Relaxed structures: Ti4HgPbC2

Films of Ti4HgPbC2 with (11-20) faces were cut to different thicknesses. Each has the bulk's composition, and bare surfaces. The in-plane lattice was held at the bulk's, and all atoms relaxed.

The (11-20) surface of Ti4HgPbC2 (P-6m2), 4.7 Å film, relaxed in PBEsol:
24
Lattice="13.8763 0 0 0 5.4318 0 0 0 16.1361" pbc="T T F"
Hg 6.938 2.625 6.29
Pb 0 1.162 6.422
C 3.584 4.513 6.602
C 10.292 4.513 6.602
Ti 4.709 0.717 6.655
Ti 9.167 0.717 6.655
Ti 2.477 2.835 6.713
Ti 11.399 2.835 6.713
Ti 2.435 0.018 8.068
Ti 11.441 0.018 8.068
C 3.643 1.784 8.068
C 10.233 1.784 8.068
Ti 4.724 3.623 8.068
Ti 9.152 3.623 8.068
Pb 0 3.844 8.068
Hg 6.938 5.218 8.068
Ti 2.477 2.835 9.423
Ti 11.399 2.835 9.423
Ti 4.709 0.717 9.481
Ti 9.167 0.717 9.481
C 3.584 4.513 9.534
C 10.292 4.513 9.534
Pb 0 1.162 9.714
Hg 6.938 2.625 9.846

The (11-20) surface of Ti4HgPbC2 (P-6m2), 6.3 Å film, relaxed in PBEsol:
32
Lattice="13.8763 0 0 0 5.4318 0 0 0 17.7041" pbc="T T F"
Pb 0 1.117 6.223
Hg 6.938 2.575 6.37
Ti 2.445 2.858 6.621
Ti 11.431 2.858 6.621
C 3.531 4.523 6.629
C 10.345 4.523 6.629
Ti 4.662 0.705 6.677
Ti 9.214 0.705 6.677
Pb 0 3.793 7.8
C 3.51 1.813 7.998
C 10.366 1.813 7.998
Ti 2.379 0.015 8.092
Ti 11.497 0.015 8.092
Hg 6.938 5.249 8.071
Ti 4.606 3.637 8.161
Ti 9.27 3.637 8.161
Ti 4.606 0.921 9.543
Ti 9.27 0.921 9.543
Hg 6.938 2.533 9.633
Ti 2.379 2.731 9.612
Ti 11.497 2.731 9.612
C 3.51 4.528 9.706
C 10.366 4.528 9.706
Pb 0 1.077 9.904
Ti 4.662 3.42 11.027
Ti 9.214 3.42 11.027
Ti 2.445 0.142 11.083
Ti 11.431 0.142 11.083
C 3.531 1.807 11.075
C 10.345 1.807 11.075
Hg 6.938 5.29 11.334
Pb 0 3.833 11.482

The (11-20) surface of Ti4HgPbC2 (P-6m2), 7.8 Å film, relaxed in PBEsol:
40
Lattice="13.8763 0 0 0 5.4318 0 0 0 19.2721" pbc="T T F"
Pb 0 1.078 6.15
Hg 6.938 2.578 6.464
Ti 2.456 2.838 6.622
Ti 11.42 2.838 6.622
C 3.542 4.52 6.645
C 10.334 4.52 6.645
Ti 4.645 0.729 6.7
Ti 9.231 0.729 6.7
Pb 0 3.724 7.79
Ti 2.355 0.017 8.049
Ti 11.521 0.017 8.049
C 3.5 1.82 8.044
C 10.376 1.82 8.044
Hg 6.938 5.304 8.104
Ti 4.61 3.636 8.153
Ti 9.266 3.636 8.153
Ti 4.56 0.914 9.636
Ti 9.317 0.914 9.636
Pb 0 0.987 9.636
Hg 6.938 2.589 9.636
Ti 2.373 2.737 9.636
Ti 11.503 2.737 9.636
C 3.44 4.547 9.636
C 10.437 4.547 9.636
Ti 4.61 3.636 11.119
Ti 9.266 3.636 11.119
Ti 2.355 0.017 11.223
Ti 11.521 0.017 11.223
C 3.5 1.82 11.228
C 10.376 1.82 11.228
Hg 6.938 5.304 11.168
Pb 0 3.724 11.482
Ti 4.645 0.729 12.572
Ti 9.231 0.729 12.572
Ti 2.456 2.838 12.65
Ti 11.42 2.838 12.65
C 3.542 4.52 12.627
C 10.334 4.52 12.627
Hg 6.938 2.578 12.808
Pb 0 1.078 13.122
